Orthorhombic Sc3Mn2Pd4Pb6 from first principles

The starting structure is that of Sc5Pd4Si6 (Immm), with the Sc on one of its sites replaced by Mn, and Si replaced by Pb.

VASP relaxed the atoms and the lattice in PBE, with PBE PAW potentials (Sc_sv, Mn_pv, Pd, Pb_d), a 520 eV cutoff, Gaussian smearing of 0.1 eV and 6×6×6 k-points along the computed cell's own vectors. The spins are collinear and spin–orbit coupling is left out, so no moment has an orbital part. An atom's moment is the part within a sphere round it, so the atoms' moments needn't add up to the cell's. In a test, such moments on V to Ni lay typically 0.2 to 0.4 μB from measured ordered moments. In a test, a search of spin orders like the one below ended with antiparallel spins for three in four known antiferromagnets, and with parallel ones for seven in eight ferromagnets.

Computing times, on virtual CPUs of a shared server
Method | k-points | Work | Runs | Total CPU time
PBE (VASP) | 6×6×6 | 1 cell of 15 atoms, relaxed | 5 | 6.2 h
A total includes any relaxation, mostly from another method's geometry, and further runs for band edges, spin states, other properties or references, whose cells and meshes can differ.

A machine-learned potential finds that the relaxed structure, once disturbed, distorts and gains about 114 meV per atom or more. The PBE formation energy is against the pure elements, each relaxed by the same method, and has no fitted corrections. In a test on known compounds, such values lay typically 0.05 eV per atom from measured enthalpies, and over 0.18 in one case of ten. It doesn't show whether the crystal is stable against other compounds.

The crystal is orthorhombic (Immm). Its 15-atom cell in extended XYZ format, in Å:
15
Lattice="4.5376 0 0 -2.2688 5.5876 6.5476 2.2688 -5.5876 6.5476" pbc="T T T"
Sc 0 0 0
Sc 0 1.604 6.548
Sc 4.538 -1.604 6.548
Mn 0 0 3.203
Mn 0 0 9.892
Pd 2.269 -2.685 8.792
Pd 2.269 2.685 8.792
Pd 2.269 2.685 4.304
Pd 2.269 -2.685 4.304
Pb 0 4.064 4.852
Pb 4.538 -4.064 4.852
Pb 4.538 -4.064 8.243
Pb 0 4.064 8.243
Pb 2.269 0 5.009
Pb 2.269 0 8.086

Spin moments in μB, in the same order of atoms:
PBE: −0.06 0.15 0.15 3.95 3.95 0.04 0.04 0.04 0.04 0.00 0.00 0.00 0.00 −0.03 −0.03

Property | Method and value
Net spin moment of the 15-atom cell | PBE gives 8.80 μB
Formation energy | PBE gives −0.088 eV/atom
Volume | PBE gives 22.13 Å³ per atom

In PBE the state given has parallel spins, and no gap or one of under 0.1 eV. Its spins started with sizes of 4 μB on Mn. The crystal was first relaxed from a start with parallel spins, and one other pattern of signs was then tried at that geometry. The first state is the one given. The other had antiparallel spins that cancel, and lay 16 meV per atom of Mn above it. An order that wasn't tried may lie lower. The relaxation kept the symmetry of the atoms and their starting spins. Any distortions of under 0.02 Å were then averaged out.